Relaxed structures: YSc3Al4N8

One point defect at a time was put into YSc3Al4N8: Sc vacancy (site 2 of 3); Sc vacancy (site 3 of 3). The perfect cell has 64 atoms. Its lattice was held, and the atoms relaxed.

YSc3Al4N8 (Cm), relaxed in r2SCAN+D3(BJ)-ATM:
{"group": "Cm", "cell": {"a": 9.736, "b": 4.463, "c": 8.47, "beta": 115.89}, "sites": [["Al", "2a", 0.009, 0, 0.0051], ["Al", "2a", 0.2408, 0.5, 0.118], ["Al", "2a", 0.2526, 0, 0.3715], ["Al", "2a", 0.4991, 0, 0.7555], ["N", "2a", 0.0012, 0, 0.7717], ["N", "2a", 0.0072, 0.5, 0.9919], ["N", "2a", 0.2414, 0.5, 0.3579], ["N", "2a", 0.2425, 0, 0.1334], ["N", "2a", 0.2436, 0.5, 0.8834], ["N", "2a", 0.2661, 0, 0.6235], ["N", "2a", 0.4941, 0, 0.5065], ["N", "2a", 0.497, 0.5, 0.2272], ["Sc", "2a", 0.2515, 0, 0.8843], ["Sc", "2a", 0.2544, 0.5, 0.6331], ["Sc", "2a", 0.4998, 0, 0.2398], ["Y", "2a", 0.4996, 0.5, 0.4972]]}

A neutral Sc vacancy (site 2 of 3) in YSc3Al4N8 (Cm), 64-atom cell, relaxed in r2SCAN:
63
Lattice="0 8.9529 0 -3.8191 4.4764 7.5753 9.755 0 0.1579" pbc="T T T"
N 4.795 4.476 0.131
N 9.657 2.256 0.215
N 9.657 6.697 0.215
N 4.782 8.953 0.188
N 2.097 4.476 0.816
N 2.026 8.953 0.904
N 6.908 2.242 0.972
Sc 1.93 2.356 0.957
Sc 6.839 4.476 0.989
Sc 1.93 6.597 0.957
N 6.908 6.71 0.972
Sc 6.862 8.953 0.994
N 3.982 2.272 1.814
N 8.819 4.476 1.801
N 3.982 6.681 1.814
Al -0.893 2.328 1.855
Al 3.934 4.476 1.937
Al -0.893 6.625 1.855
N 8.866 8.953 1.869
Al 3.952 8.953 1.964
Sc 0.984 8.953 2.807
N 0.777 2.147 2.908
Sc 5.874 2.267 2.919
Sc 5.874 6.686 2.919
N 0.777 6.806 2.908
N 5.808 4.476 2.954
N 5.726 8.953 2.971
N -1.861 2.253 3.743
N -1.861 6.7 3.743
Y 2.895 2.32 3.847
Y -1.722 4.476 3.753
Y 2.895 6.633 3.847
Y -1.897 8.953 3.785
N 3.047 8.953 3.801
N 3.284 4.476 3.902
Al 0.038 6.643 4.825
Al 0.038 11.262 4.825
Al 4.958 4.476 4.907
N 0.065 8.953 4.923
Al 4.895 8.953 4.87
N 4.93 6.77 4.981
N 4.93 11.136 4.981
N 0.03 4.476 5.087
Sc -2.888 6.699 5.736
Sc -2.888 11.207 5.736
Sc 1.97 4.476 5.82
Sc 1.992 8.953 5.803
N 1.908 6.706 5.912
N 1.908 11.2 5.912
N 6.751 4.476 5.953
N 6.808 8.953 5.98
N -0.813 6.725 6.62
N -0.813 11.181 6.62
N 4.081 4.476 6.704
Al -0.822 8.953 6.692
N 4.057 8.953 6.661
Al -0.817 4.476 6.805
Al 4.054 6.734 6.797
Al 4.054 11.172 6.797
Al 0.982 6.728 7.624
Al 0.982 11.178 7.624
Al 5.886 4.476 7.699
Al 5.936 8.953 7.717

A neutral Sc vacancy (site 2 of 3) in YSc3Al4N8 (Cm), 64-atom cell, relaxed in PBEsol:
63
Lattice="0 8.9084 0 -3.8047 4.4542 7.5684 9.7059 0 0.1516" pbc="T T T"
N 4.775 4.454 0.127
N 9.611 2.235 0.201
N 9.611 6.674 0.201
N 4.762 8.908 0.179
N 2.076 4.454 0.824
N 2.004 8.908 0.909
N 6.86 2.228 0.973
Sc 1.914 2.338 0.955
Sc 6.803 4.454 0.987
Sc 1.914 6.57 0.955
N 6.86 6.68 0.973
Sc 6.82 8.908 0.994
Al -0.907 2.293 1.847
N 3.952 2.253 1.819
N 8.769 4.454 1.795
Al -0.907 6.615 1.847
N 3.952 6.655 1.819
Al 3.902 4.454 1.932
N 8.81 8.908 1.873
Al 3.918 8.908 1.955
Sc 0.98 8.908 2.812
N 0.775 2.135 2.897
Sc 5.842 2.256 2.919
N 5.787 4.454 2.945
Sc 5.842 6.652 2.919
N 0.775 6.774 2.897
N 5.704 8.908 2.958
N -1.866 2.24 3.749
Y -1.702 4.454 3.736
N -1.866 6.668 3.749
Y 2.876 2.308 3.837
Y 2.876 6.6 3.837
Y -1.893 8.908 3.784
N 3.021 8.908 3.806
N 3.258 4.454 3.906
Al 0.04 6.62 4.818
Al 0.04 11.197 4.818
Al 4.943 4.454 4.893
N 0.069 8.908 4.908
Al 4.872 8.908 4.858
N 4.908 6.732 4.959
N 4.908 11.084 4.959
N 0.04 4.454 5.069
Sc -2.872 6.663 5.729
Sc -2.872 11.154 5.729
Sc 1.965 4.454 5.813
N -2.921 8.908 5.815
Sc 1.985 8.908 5.8
N 6.745 4.454 5.94
N 1.916 6.673 5.904
N 1.916 11.144 5.904
N -0.816 6.689 6.617
N -0.816 11.128 6.617
N 4.058 4.454 6.697
Al -0.836 8.908 6.679
N 4.033 8.908 6.654
Al -0.844 4.454 6.777
Al 4.012 6.692 6.772
Al 4.012 11.125 6.772
Al 0.987 6.687 7.625
Al 0.987 11.13 7.625
Al 5.867 4.454 7.695
Al 5.906 8.908 7.706

A neutral Sc vacancy (site 2 of 3) in YSc3Al4N8 (Cm), 64-atom cell, relaxed in r2SCAN+D3(BJ)-ATM:
63
Lattice="0 8.9258 0 -3.8159 4.4629 7.5617 9.7347 0 0.1516" pbc="T T T"
N 4.784 4.463 0.128
N 9.636 2.247 0.207
N 9.636 6.679 0.207
N 4.771 8.926 0.182
N 2.089 4.463 0.815
N 2.02 8.926 0.903
N 6.892 2.235 0.967
Sc 1.923 2.347 0.955
Sc 6.822 4.463 0.984
Sc 1.923 6.579 0.955
N 6.892 6.691 0.967
Sc 6.845 8.926 0.988
Al -0.897 2.318 1.85
N 3.971 2.263 1.808
N 8.8 4.463 1.792
Al -0.897 6.608 1.85
N 3.971 6.663 1.808
Al 3.923 4.463 1.93
N 8.845 8.926 1.861
Al 3.939 8.926 1.955
Sc 0.979 8.926 2.804
N 0.772 2.143 2.901
Sc 5.858 2.259 2.911
N 5.793 4.463 2.946
Sc 5.858 6.667 2.911
N 0.772 6.783 2.901
N 5.711 8.926 2.961
N -1.859 2.245 3.738
Y -1.72 4.463 3.743
N -1.859 6.681 3.738
Y 2.886 2.313 3.836
Y 2.886 6.613 3.836
Y -1.896 8.926 3.779
N 3.039 8.926 3.793
N 3.275 4.463 3.89
Al 0.035 6.623 4.814
Al 0.035 11.228 4.814
Al 4.947 4.463 4.893
N 0.063 8.926 4.911
Al 4.883 8.926 4.858
N 4.917 6.747 4.966
N 4.917 11.105 4.966
N 0.03 4.463 5.072
Sc -2.883 6.679 5.726
Sc -2.883 11.173 5.726
Sc 1.966 4.463 5.805
Sc 1.987 8.926 5.791
N 6.742 4.463 5.938
N 1.905 6.685 5.9
N 1.905 11.166 5.9
N 6.791 8.926 5.963
N -0.815 6.704 6.607
N 4.046 8.926 6.646
N -0.815 11.148 6.607
N 4.071 4.463 6.687
Al -0.824 8.926 6.679
Al -0.826 4.463 6.786
Al 4.039 6.712 6.777
Al 4.039 11.14 6.777
Al 0.977 6.704 7.609
Al 0.977 11.148 7.609
Al 5.872 4.463 7.681
Al 5.922 8.926 7.699

A neutral Sc vacancy (site 3 of 3) in YSc3Al4N8 (Cm), 64-atom cell, relaxed in r2SCAN:
63
Lattice="0 8.9529 0 -3.8191 4.4764 7.5753 9.755 0 0.1579" pbc="T T T"
N 4.632 4.476 0.118
N 4.771 8.953 0.144
N 9.671 2.271 0.211
N 9.671 6.682 0.211
Sc 1.97 2.241 0.922
N 2.046 4.476 0.936
Sc 1.97 6.712 0.922
N 2.057 8.953 0.91
N 6.993 2.17 1.013
N 6.993 6.783 1.013
Sc 6.871 8.953 0.981
N -0.774 4.476 1.74
N -0.862 8.953 1.709
N 3.997 2.259 1.809
N 3.997 6.694 1.809
Al 3.989 4.476 1.934
Al 3.964 8.953 1.918
Al 8.817 2.33 1.975
Al 8.817 6.623 1.975
Sc 5.884 2.314 2.825
Sc 5.884 6.639 2.825
Sc 1.003 8.953 2.841
N 0.859 2.234 2.899
Sc 1.021 4.476 2.865
N 0.859 6.719 2.899
N 5.725 8.953 2.951
N 5.598 4.476 3.111
N -1.814 2.249 3.738
N -1.814 6.704 3.738
Y 7.798 4.476 3.834
N 3.061 8.953 3.776
N 2.978 4.476 3.855
Y 2.977 6.722 3.919
Y 7.835 8.953 3.921
Y 2.977 11.184 3.919
Al -0.003 6.727 4.792
Al 4.881 8.953 4.813
Al -0.003 11.178 4.792
N 0.044 4.476 4.904
Al 4.918 4.476 4.942
N 0.075 8.953 4.888
N 4.954 6.777 4.992
N 4.954 11.129 4.992
Sc 1.972 4.476 5.872
Sc 6.859 6.707 5.894
N -2.836 8.953 5.875
Sc 6.859 11.199 5.894
N 6.8 4.476 5.982
N 1.951 6.748 5.964
Sc 2.01 8.953 6.006
N 1.951 11.158 5.964
N -0.811 6.694 6.599
N 4.145 8.953 6.619
N -0.811 11.211 6.599
Al -0.837 4.476 6.711
N 4.078 4.476 6.679
Al -0.907 8.953 6.69
Al 4.035 6.929 6.858
Al 4.035 10.977 6.858
Al 0.967 6.811 7.617
Al 0.967 11.094 7.617
Al 5.847 4.476 7.677
Al 5.841 8.953 7.682

A neutral Sc vacancy (site 3 of 3) in YSc3Al4N8 (Cm), 64-atom cell, relaxed in PBEsol:
63
Lattice="0 8.9084 0 -3.8047 4.4542 7.5684 9.7059 0 0.1516" pbc="T T T"
N 4.627 4.454 0.121
N 4.75 8.908 0.138
N 9.621 2.25 0.201
N 9.621 6.659 0.201
Sc 1.962 2.231 0.918
N 2.021 4.454 0.929
Sc 1.962 6.677 0.918
N 2.021 8.908 0.907
N 6.907 2.161 0.991
N 6.907 6.748 0.991
Sc 6.83 8.908 0.976
N -0.787 4.454 1.743
N 3.967 2.239 1.817
N 3.967 6.669 1.817
Al 3.959 4.454 1.933
Al 3.935 8.908 1.916
N 8.835 8.908 1.871
Al 8.763 2.309 1.968
Al 8.763 6.599 1.968
Sc 5.854 2.298 2.83
Sc 5.854 6.61 2.83
Sc 0.999 8.908 2.841
N 0.859 2.223 2.888
Sc 1.011 4.454 2.858
N 0.859 6.685 2.888
N 5.702 8.908 2.943
N 5.577 4.454 3.101
N -1.831 2.236 3.735
N -1.831 6.672 3.735
N 2.947 4.454 3.85
Y 7.763 4.454 3.823
N 3.026 8.908 3.778
Y 2.962 6.69 3.905
Y 7.802 8.908 3.912
Y 2.962 11.127 3.905
Al 0.022 6.694 4.8
Al 4.883 8.908 4.819
Al 0.022 11.122 4.8
N 0.045 4.454 4.888
Al 4.897 4.454 4.933
N 0.079 8.908 4.879
N 4.93 6.728 4.977
N 4.93 11.089 4.977
Sc -2.875 6.673 5.73
Sc -2.875 11.144 5.73
N -2.919 4.454 5.816
N -2.843 8.908 5.847
Sc 1.961 4.454 5.857
N 1.931 6.71 5.933
N 1.931 11.107 5.933
Sc 2.008 8.908 5.995
N -0.815 6.666 6.598
N 4.113 8.908 6.609
N -0.815 11.15 6.598
Al -0.854 4.454 6.692
N 4.049 4.454 6.673
Al -0.901 8.908 6.681
Al 4.004 6.864 6.833
Al 4.004 10.952 6.833
Al 1.007 6.769 7.634
Al 1.007 11.047 7.634
Al 5.839 4.454 7.681
Al 5.81 8.908 7.674

A neutral Sc vacancy (site 3 of 3) in YSc3Al4N8 (Cm), 64-atom cell, relaxed in r2SCAN+D3(BJ)-ATM:
63
Lattice="0 8.9258 0 -3.8159 4.4629 7.5617 9.7347 0 0.1516" pbc="T T T"
N 4.628 4.463 0.118
N 4.76 8.926 0.141
N 9.648 2.261 0.204
N 9.648 6.665 0.204
Sc 1.965 2.234 0.919
N 2.039 4.463 0.931
Sc 1.965 6.692 0.919
N 2.046 8.926 0.905
N 6.967 2.166 1.002
N 6.967 6.76 1.002
Sc 6.854 8.926 0.975
N -0.779 4.463 1.735
N 3.985 2.249 1.804
N 3.985 6.677 1.804
Al 3.976 4.463 1.928
Al 3.952 8.926 1.912
N 8.871 8.926 1.859
Al 8.795 2.321 1.965
Al 8.795 6.605 1.965
Sc 5.869 2.306 2.819
Sc 5.869 6.619 2.819
Sc 0.998 8.926 2.836
N 0.854 2.228 2.892
Sc 1.014 4.463 2.857
N 0.854 6.698 2.892
N 5.711 8.926 2.942
N 5.584 4.463 3.1
N -1.814 2.242 3.731
N -1.814 6.684 3.731
N 2.971 4.463 3.843
Y 7.779 4.463 3.818
N 3.052 8.926 3.767
Y 2.968 6.702 3.907
Y 7.818 8.926 3.908
Y 2.968 11.149 3.907
Al 0.001 6.706 4.785
Al 4.876 8.926 4.804
Al 0.001 11.145 4.785
N 0.041 4.463 4.892
Al 4.906 4.463 4.929
N 0.074 8.926 4.879
N 4.941 6.752 4.978
N 4.941 11.1 4.978
Sc -2.89 6.686 5.726
Sc -2.89 11.165 5.726
Sc 1.966 4.463 5.857
N 1.942 6.726 5.947
N -2.839 8.926 5.86
N 1.942 11.126 5.947
N 6.788 4.463 5.966
Sc 2.007 8.926 5.994
N -0.812 6.675 6.586
N 4.132 8.926 6.603
N -0.812 11.176 6.586
Al -0.843 4.463 6.694
N 4.066 4.463 6.663
Al -0.906 8.926 6.677
Al 4.022 6.901 6.838
Al 4.022 10.95 6.838
Al 0.971 6.789 7.606
Al 0.971 11.063 7.606
Al 5.837 4.463 7.661
Al 5.824 8.926 7.663
